Relaxed structures: CoPt2Cu3

Biaxial strain was applied to CoPt2Cu3 in the (001) plane. Positive strain is tensile. Indices refer to the conventional cell of the ordered crystal (Pmmm). The atoms and the rest of the lattice relaxed, so that the only stress is the imposed one.

CoPt2Cu3 (Pmmm), spin-polarized, relaxed in LDA (our DFT code) (doubtful):
{"group": "Pmmm", "cell": {"a": 2.655, "b": 3.517, "c": 7.833}, "sites": [["Co", "1h", 0.5, 0.5, 0.5], ["Cu", "1a", 0, 0, 0], ["Cu", "2t", 0.5, 0.5, 0.1559], ["Pt", "2q", 0, 0, 0.3278]]}

CoPt2Cu3 (Pmmm), +0.5% biaxial strain in the (001) plane, spin-polarized, relaxed in PBEsol (VASP) (doubtful):
{"group": "Pmmm", "cell": {"a": 2.69, "b": 3.58, "c": 7.876}, "sites": [["Co", "1h", 0.5, 0.5, 0.5], ["Cu", "1a", 0, 0, 0], ["Cu", "2t", 0.5, 0.5, 0.1576], ["Pt", "2q", 0, 0, 0.3283]]}

CoPt2Cu3 (Pmmm), +0.5% biaxial strain in the (001) plane, spin-polarized, relaxed in LDA (our DFT code) (doubtful):
{"group": "Pmmm", "cell": {"a": 2.668, "b": 3.534, "c": 7.798}, "sites": [["Co", "1h", 0.5, 0.5, 0.5], ["Cu", "1a", 0, 0, 0], ["Cu", "2t", 0.5, 0.5, 0.1564], ["Pt", "2q", 0, 0, 0.3277]]}

CoPt2Cu3 (Pmmm), +0.5% biaxial strain in the (001) plane, spin-polarized, relaxed in r2SCAN (our DFT code) (doubtful):
{"group": "Pmmm", "cell": {"a": 2.711, "b": 3.599, "c": 7.944}, "sites": [["Co", "1h", 0.5, 0.5, 0.5], ["Cu", "1a", 0, 0, 0], ["Cu", "2t", 0.5, 0.5, 0.1554], ["Pt", "2q", 0, 0, 0.3262]]}

CoPt2Cu3 (Pmmm), +1% biaxial strain in the (001) plane, spin-polarized, relaxed in PBEsol (VASP) (doubtful):
{"group": "Pmmm", "cell": {"a": 2.703, "b": 3.598, "c": 7.845}, "sites": [["Co", "1h", 0.5, 0.5, 0.5], ["Cu", "1a", 0, 0, 0], ["Cu", "2t", 0.5, 0.5, 0.1581], ["Pt", "2q", 0, 0, 0.3282]]}

CoPt2Cu3 (Pmmm), +1% biaxial strain in the (001) plane, spin-polarized, relaxed in LDA (our DFT code) (doubtful):
{"group": "Pmmm", "cell": {"a": 2.681, "b": 3.552, "c": 7.765}, "sites": [["Co", "1h", 0.5, 0.5, 0.5], ["Cu", "1a", 0, 0, 0], ["Cu", "2t", 0.5, 0.5, 0.157], ["Pt", "2q", 0, 0, 0.3275]]}

CoPt2Cu3 (Pmmm), +1% biaxial strain in the (001) plane, spin-polarized, relaxed in r2SCAN (our DFT code) (doubtful):
{"group": "Pmmm", "cell": {"a": 2.724, "b": 3.617, "c": 7.913}, "sites": [["Co", "1h", 0.5, 0.5, 0.5], ["Cu", "1a", 0, 0, 0], ["Cu", "2t", 0.5, 0.5, 0.1559], ["Pt", "2q", 0, 0, 0.326]]}

CoPt2Cu3 (Pmmm), +1.5% biaxial strain in the (001) plane, spin-polarized, relaxed in PBEsol (VASP):
{"group": "Pmmm", "cell": {"a": 2.716, "b": 3.616, "c": 7.814}, "sites": [["Co", "1h", 0.5, 0.5, 0.5], ["Cu", "1a", 0, 0, 0], ["Cu", "2t", 0.5, 0.5, 0.1586], ["Pt", "2q", 0, 0, 0.328]]}

CoPt2Cu3 (Pmmm), +1.5% biaxial strain in the (001) plane, spin-polarized, relaxed in LDA (our DFT code):
{"group": "Pmmm", "cell": {"a": 2.694, "b": 3.57, "c": 7.733}, "sites": [["Co", "1h", 0.5, 0.5, 0.5], ["Cu", "1a", 0, 0, 0], ["Cu", "2t", 0.5, 0.5, 0.1575], ["Pt", "2q", 0, 0, 0.3274]]}

CoPt2Cu3 (Pmmm), +1.5% biaxial strain in the (001) plane, spin-polarized, relaxed in r2SCAN (our DFT code):
{"group": "Pmmm", "cell": {"a": 2.738, "b": 3.635, "c": 7.883}, "sites": [["Co", "1h", 0.5, 0.5, 0.5], ["Cu", "1a", 0, 0, 0], ["Cu", "2t", 0.5, 0.5, 0.1564], ["Pt", "2q", 0, 0, 0.3258]]}

CoPt2Cu3 (Pmmm), +1.5% biaxial strain in the (001) plane, other dimensions held, spin-polarized, relaxed in PBEsol (VASP) (doubtful):
{"group": "Pmmm", "cell": {"a": 2.716, "b": 3.616, "c": 7.91}, "sites": [["Co", "1h", 0.5, 0.5, 0.5], ["Cu", "1a", 0, 0, 0], ["Cu", "2t", 0.5, 0.5, 0.1585], ["Pt", "2q", 0, 0, 0.3285]]}

CoPt2Cu3 (Pmmm), +1.5% biaxial strain in the (001) plane, other dimensions held, spin-polarized, relaxed in LDA (our DFT code) (doubtful):
{"group": "Pmmm", "cell": {"a": 2.694, "b": 3.57, "c": 7.834}, "sites": [["Co", "1h", 0.5, 0.5, 0.5], ["Cu", "1a", 0, 0, 0], ["Cu", "2t", 0.5, 0.5, 0.1573], ["Pt", "2q", 0, 0, 0.3279]]}

CoPt2Cu3 (Pmmm), +1.5% biaxial strain in the (001) plane, other dimensions held, spin-polarized, relaxed in r2SCAN (our DFT code) (doubtful):
{"group": "Pmmm", "cell": {"a": 2.738, "b": 3.635, "c": 7.978}, "sites": [["Co", "1h", 0.5, 0.5, 0.5], ["Cu", "1a", 0, 0, 0], ["Cu", "2t", 0.5, 0.5, 0.1561], ["Pt", "2q", 0, 0, 0.3261]]}
